Relaxed structures: LaP2

In LaP2, one La atom in 8 (site 2 of 4) was replaced by Zr or Sm. All runs used one cell of 24 atoms, in which the atoms and the lattice relaxed.

LaP2 (Cc), relaxed in PBEsol (our DFT code):
{"group": "Cc", "cell": {"a": 12.373, "b": 13.811, "c": 8.721, "beta": 134.6}, "sites": [["La", "4a", 0.1182, 0.3081, 0.9394], ["La", "4a", 0.3213, 0.2731, 0.7439], ["La", "4a", 0.3959, 0.0433, 0.5888], ["La", "4a", 0.4997, 0.4606, 0.4991], ["P", "4a", 0.0319, 0.3846, 0.5353], ["P", "4a", 0.0344, 0.254, 0.1875], ["P", "4a", 0.103, 0.1292, 0.3983], ["P", "4a", 0.1783, 0.1267, 0.8398], ["P", "4a", 0.1882, 0.4681, 0.5467], ["P", "4a", 0.2078, 0.3715, 0.351], ["P", "4a", 0.296, 0.122, 0.1834], ["P", "4a", 0.4316, 0.3671, 0.1384]]}

LaP2 (Cc), relaxed in vdW-DF3-opt2 (Quantum ESPRESSO):
{"group": "Cc", "cell": {"a": 12.485, "b": 13.929, "c": 8.804, "beta": 134.67}, "sites": [["La", "4a", 0.0005, 0.0391, 0.0007], ["La", "4a", 0.1041, 0.4568, 0.9107], ["La", "4a", 0.1781, 0.2268, 0.7553], ["La", "4a", 0.3822, 0.1922, 0.5613], ["P", "4a", 0.0681, 0.1327, 0.3612], ["P", "4a", 0.2039, 0.378, 0.3163], ["P", "4a", 0.2921, 0.129, 0.1489], ["P", "4a", 0.3122, 0.0319, 0.9533], ["P", "4a", 0.3211, 0.3731, 0.6601], ["P", "4a", 0.3963, 0.3705, 0.1017], ["P", "4a", 0.4669, 0.246, 0.3149], ["P", "4a", 0.4681, 0.1154, 0.9641]]}

LaP2 (Cc), relaxed in HSE06 (our DFT code):
{"group": "Cc", "cell": {"a": 12.536, "b": 13.961, "c": 8.834, "beta": 134.68}, "sites": [["La", "4a", 0.1182, 0.3074, 0.94], ["La", "4a", 0.3224, 0.273, 0.7448], ["La", "4a", 0.3955, 0.0428, 0.5886], ["La", "4a", 0.4992, 0.462, 0.4989], ["P", "4a", 0.0327, 0.3847, 0.5355], ["P", "4a", 0.0354, 0.2555, 0.189], ["P", "4a", 0.1037, 0.1311, 0.3948], ["P", "4a", 0.1789, 0.1277, 0.842], ["P", "4a", 0.1858, 0.4662, 0.5443], ["P", "4a", 0.2049, 0.3714, 0.3518], ["P", "4a", 0.2943, 0.1216, 0.1798], ["P", "4a", 0.4354, 0.3674, 0.1422]]}

Zr substituting for La (site 2 of 4) in LaP2 (Cc), 1 in 8, relaxed in PBEsol (our DFT code):
24
Lattice="6.128 0.0413 -6.1405 -6.1333 0.0413 -6.0692 -6.1305 6.833 -0.0102" pbc="T T T"
P -1.461 1.827 -10.032
P -3.233 5.363 -9.261
P -5.071 6.515 -9.334
P -4.934 1.89 -8.527
P -6.479 5.252 -8.056
La -2.395 3.148 -7.6
P 3.534 1.541 -7.28
P -5.343 3.605 -7.128
Zr -4.274 6.302 -6.71
P -2.023 0.436 -6.389
P -0.041 1.48 -6.314
La -6.117 0.585 -6.077
La -7.987 4.195 -5.687
P -2.031 5.21 -5.583
P 2.793 1.699 -5.199
P -3.455 1.798 -5.217
La 0.573 3.829 -4.556
P -5.521 5.128 -4.363
P -2.356 3.448 -4.239
La -1.202 0.627 -3.618
La -3.119 6.293 -3.079
La -4.86 2.61 -2.676
P -6.171 5.148 -2.184
P -4.433 5.015 -0.821

Zr substituting for La (site 2 of 4) in LaP2 (Cc), 1 in 8, relaxed in vdW-DF3-opt2 (Quantum ESPRESSO):
24
Lattice="6.1909 0.0387 -6.1992 -6.1873 0.0409 -6.1183 -6.1901 6.8891 -0.0037" pbc="T T T"
P -1.46 1.843 -10.117
P -5.108 6.563 -9.414
P -3.256 5.402 -9.349
P -4.985 1.898 -8.597
P -6.538 5.282 -8.137
La -2.421 3.169 -7.669
P 3.578 1.551 -7.347
P -5.395 3.635 -7.185
Zr -4.313 6.356 -6.77
P -2.039 0.44 -6.444
P -0.041 1.492 -6.375
La -6.168 0.586 -6.122
La -8.055 4.23 -5.728
P -2.051 5.25 -5.633
P -3.482 1.816 -5.254
P 2.828 1.713 -5.25
La 0.585 3.851 -4.604
P -5.575 5.177 -4.385
P -2.37 3.474 -4.26
La -1.208 0.625 -3.65
La -3.145 6.348 -3.104
La -4.901 2.636 -2.69
P -6.243 5.181 -2.182
P -4.474 5.062 -0.821

Zr substituting for La (site 2 of 4) in LaP2 (Cc), 1 in 8, relaxed in r2SCAN (our DFT code):
24
Lattice="6.2405 0.039 -6.2495 -6.2407 0.0462 -6.1718 -6.2445 6.9444 -0.0085" pbc="T T T"
P -1.492 1.875 -10.229
P -5.138 6.59 -9.474
P -3.3 5.45 -9.44
P -5.061 1.935 -8.637
P -6.557 5.324 -8.204
La -2.457 3.216 -7.741
P 3.585 1.534 -7.393
P -5.459 3.674 -7.289
Zr -4.361 6.419 -6.826
P -2.041 0.488 -6.482
P -0.06 1.502 -6.43
La -6.228 0.57 -6.168
La -8.114 4.286 -5.795
P -2.106 5.275 -5.659
P 2.899 1.742 -5.312
P -3.47 1.836 -5.304
La 0.592 3.865 -4.641
P -5.641 5.238 -4.379
P -2.402 3.497 -4.338
La -1.223 0.625 -3.669
La -3.175 6.419 -3.127
La -4.941 2.649 -2.724
P -6.269 5.212 -2.216
P -4.529 5.091 -0.855

Sm substituting for La (site 2 of 4) in LaP2 (Cc), 1 in 8, spin-polarized, relaxed in PBEsol (our DFT code):
24
Lattice="6.1318 0.0097 -6.1848 -6.2163 0.0102 -6.1918 -6.1743 6.8861 -0.0146" pbc="T T T"
P -1.469 1.853 -10.147
P -3.328 5.319 -9.497
P -5.183 6.462 -9.547
P -5.041 1.807 -8.648
P -6.614 5.148 -8.352
La -2.506 3.15 -7.693
P -5.478 3.533 -7.329
Sm -4.383 6.308 -6.752
P -2.078 0.441 -6.484
P -0.198 1.566 -6.412
La -6.222 0.553 -6.186
La -8.05 4.249 -5.832
P -1.972 5.137 -5.572
P -3.519 1.775 -5.277
P 2.93 1.737 -5.21
La 0.585 3.767 -4.61
P -2.384 3.406 -4.265
P -5.634 5.212 -4.274
La -1.267 0.603 -3.652
La -3.124 6.347 -3.107
La -4.939 2.63 -2.729
P -6.279 5.141 -2.142
P -2.547 1.652 -1.144
P -4.483 5.056 -0.862

Sm substituting for La (site 2 of 4) in LaP2 (Cc), 1 in 8, spin-polarized, relaxed in r2SCAN (our DFT code):
24
Lattice="6.2488 0.0091 -6.2988 -6.327 0.0112 -6.2981 -6.2891 7.0009 -0.0109" pbc="T T T"
P -1.504 1.887 -10.349
P -3.396 5.407 -9.68
P -5.252 6.529 -9.701
P -5.17 1.862 -8.767
P -6.682 5.23 -8.501
La -2.556 3.213 -7.834
P -5.586 3.611 -7.482
Sm -4.454 6.423 -6.868
P -2.096 0.489 -6.582
P -0.214 1.594 -6.533
La -6.332 0.539 -6.286
La -8.191 4.317 -5.94
P -2.039 5.193 -5.635
P -3.539 1.812 -5.37
P 3.018 1.78 -5.316
La 0.593 3.81 -4.702
P -2.437 3.441 -4.359
P -5.745 5.317 -4.313
La -1.295 0.604 -3.706
La -3.179 6.481 -3.156
La -5.028 2.678 -2.78
P -6.375 5.212 -2.187
P -2.594 1.669 -1.138
P -4.588 5.138 -0.899
